Monoclinic In2Al3O8 from first principles

In2Al3O8 was modelled from Ga2Al3O8 (C2/m) by replacing Ga by In.

How was it computed?
VASP relaxed the cell in r2SCAN, with PBE PAW potentials (O, Al, In_d), a 520 eV cutoff, Gaussian smearing of 0.1 eV. A copy was also relaxed with the machine-learned potential MACE-MPA-0.

Computing times, on virtual CPUs of a shared Intel Xeon server
Method | k-points | One run
r2SCAN (VASP) | 7×7×7 | 2.5 min on 8 CPUs
rMS-RPBEl (VASP) | 7×7×7 | 2.8 min on 6 CPUs
MACE-MPA-0 | n/a | under 1 s on 1 CPU
One run is the wall time to compute the 13-atom cell from scratch, at fixed geometry with those k-points, plus any analysis of its bands, orbitals and charges, which differs between methods.

The cell's proportions changed by 33% as it relaxed. The density of states is a broadened average over interpolated bands, and can be 20% or more from the value at the Fermi level itself.

What does the calculation predict?
Method | Formation energy (eV/atom) | Volume per atom (Å³) | Bulk modulus (GPa) | Density of states within 0.4 eV of E_F (states/eV per atom)
r2SCAN | −2.559 | 10.53 | n/a | 0.54
MACE-MPA-0 | −2.442 | 10.90 | 162 | n/a

It has no band gap in r2SCAN, and the states at the Fermi level are mainly O p. The hybrid HSE06 in the program VASP has no result, as it failed a test of convergence.

What is known of its stability?
At 0 K, MACE-MPA-0 finds no imaginary vibration in a supercell of 26 atoms.

Where are the atoms?
The crystal is monoclinic, C2/m (No. 12), with a = 10.397 Å, b = 5.767 Å, c = 4.882 Å, β = 110.8°. Its sites are O 4i (0.1002, 0, 0.411), 4i (0.3959, 0, 0.565), 8j (0.3898, 0.277, 0.101); Al 2a (0, 0, 0), 4h (0, 0.258, 1/2); In 4i (0.7225, 0, 0.166).